Relaxed structures: HfTi2GeO8

One point defect at a time was put into HfTi2GeO8: O vacancy (site 1 of 4); O vacancy (site 2 of 4); Ti vacancy (site 2 of 2). The perfect cell has 24 atoms. Its lattice was held, and the atoms relaxed.

HfTi2GeO8 (Cmm2), relaxed in PBEsol (VASP):
{"group": "Cmm2", "cell": {"a": 6.483, "b": 6.547, "c": 6.011}, "sites": [["Ge", "2b", 0, 0.5, 0.5038], ["Hf", "2a", 0, 0, 0.2508], ["O", "4d", 0.1989, 0, 0.9867], ["O", "4d", 0.2046, 0, 0.512], ["O", "4e", 0, 0.3065, 0.7457], ["O", "4e", 0, 0.315, 0.2582], ["Ti", "2a", 0, 0, 0.7479], ["Ti", "2b", 0, 0.5, 0.9923]]}

A neutral O vacancy (site 1 of 4) in HfTi2GeO8 (Cmm2), 24-atom cell, relaxed in PBEsol (VASP):
23
Lattice="6.4832 0 0 0 -6.5473 0 -3.2416 3.2737 -6.0113" pbc="T T T"
O -1.878 -3.144 -5.917
O 1.878 -3.144 -5.917
O -1.276 -0.166 -5.879
O 1.276 -0.166 -5.879
O 0 1.975 -4.629
Ti 0 0.2 -4.484
O 3.242 1.266 -4.507
Ti 3.242 -3.29 -4.417
O 3.242 -1.284 -4.45
O 1.975 -3.303 -3.053
O 4.508 -3.303 -3.053
O -1.301 -0.048 -3.065
O 1.301 -0.048 -3.065
Ge 3.242 -0.018 -3.126
Ge 0 -2.921 -3.018
O 3.242 -5.436 -1.643
O 0 -4.376 -1.611
O 3.242 -1.322 -1.579
Hf 3.242 -3.436 -1.48
Hf 0 0.131 -1.457
O 0 -1.919 -1.281
Ti 3.242 -0.214 -0.145
Ti 0 -3.311 -0.007

A neutral O vacancy (site 2 of 4) in HfTi2GeO8 (Cmm2), 24-atom cell, spin-polarized, relaxed in PBEsol (VASP):
23
Lattice="6.4832 0 0 0 -6.5473 0 -3.2416 3.2737 -6.0113" pbc="T T T"
O -2.047 -3.274 -5.981
Ti -0.236 -3.274 -5.987
Ti -3.23 0 -5.989
O -1.275 0 -5.961
O 1.323 0 -5.906
O 0.125 -2.021 -4.54
O 3.18 -1.293 -4.479
Ti 0.021 0 -4.526
O 3.18 1.293 -4.479
O 0.125 2.021 -4.54
Ti 3.186 -3.274 -4.397
O 4.59 -3.274 -3.153
O -1.343 0 -3.174
Ge 0.03 -3.274 -3.039
O 1.923 -3.274 -2.962
Ge 3.231 0 -3.037
O 1.308 0 -2.949
Hf -0.115 0 -1.576
O 3.402 -5.344 -1.493
O -0.068 -4.502 -1.548
Hf 3.335 -3.274 -1.482
O -0.068 -2.045 -1.548
O 3.402 -1.203 -1.493

A neutral Ti vacancy (site 2 of 2) in HfTi2GeO8 (Cmm2), 24-atom cell, spin-polarized, relaxed in PBEsol (VASP):
23
Lattice="6.4832 0 0 0 -6.5473 0 -3.2416 3.2737 -6.0113" pbc="T T T"
O -1.287 0 -5.964
O 1.287 0 -5.964
Ti 0 -3.274 -5.923
O 0 -1.976 -4.471
O 3.242 -1.1 -4.45
Ti 0 0 -4.512
O 3.242 1.1 -4.45
O 0 1.976 -4.471
O -1.324 0 -3.067
O 1.324 0 -3.067
Ge 0 -3.274 -3.044
O 1.787 -3.274 -3.005
O 4.697 -3.274 -3.005
Ge 3.242 0 -2.928
Hf 3.242 -3.274 -1.694
O 3.242 -5.319 -1.541
O 0 -4.509 -1.535
O 0 -2.038 -1.535
O 3.242 -1.228 -1.541
Hf 0 0 -1.376
Ti 0 -3.274 -0.082
O 1.394 0 -0.006
O 5.089 0 -0.006
